Crystal record: HfAuSiAs (P4/nmm)

This crystal was derived from HfCuSiAs (P4/nmm) by replacing Cu by Au.

We optimised the atoms and lattice with plane-wave PBEsol in GPAW, keeping the symmetry. We then ran the hybrid HSE06 (VASP) on the result. For comparison we relaxed it with the machine-learned potential MACE-MPA-0 and r2SCAN (VASP).

Computing times, on virtual CPUs of a shared Intel Xeon server
Method | k-points | One run
PBEsol (GPAW) | 10×10×4 | 2.9 min on 2 CPUs
r2SCAN (VASP) | 10×10×4 | not given
HSE06 (VASP) | 8×8×4 | not given
MACE-MPA-0 | n/a | under 1 s on 1 CPU
One run is the wall time to compute the 8-atom cell from scratch, at fixed geometry with those k-points, plus any analysis of its bands, orbitals and charges, which differs between methods. HSE06 (VASP) takes its exact exchange from every second k-point along each axis.

A machine-learned potential finds that this structure, once disturbed, distorts and gains at least 65 meV per atom. HSE06 tends to make a metal's bands too wide and its moments too large, so a GGA is often nearer to measurement. The density of states is a broadened average over interpolated bands, and can be 20% or more from the value at the Fermi level itself.

The crystal is tetragonal (P4/nmm). Its primitive cell in extended XYZ format, in Å:
8
Lattice="0 3.7529 0 0 0 3.7529 9.9216 0 0" pbc="T T T"
Si 4.961 0 0
Si 4.961 1.876 1.876
Au 0 0 0
Au 0 1.876 1.876
As 7.757 1.876 0
As 2.164 0 1.876
Hf 2.877 1.876 0
Hf 7.045 0 1.876

Method | Formation energy (eV/atom) | Volume per atom (Å³) | Density of states at E_F (states/eV per atom)
PBEsol | −0.459 | 17.47 | 0.21
HSE06 | n/a | n/a | 0.14
MACE-MPA-0 | −0.382 | 17.74 | n/a
r2SCAN | −0.432 | 17.87 | 0.18

It has no band gap in PBEsol. It has none in HSE06 either.

At 0 K, MACE-MPA-0 finds it unstable, with imaginary vibration at the zone centre (down to 58i cm⁻¹).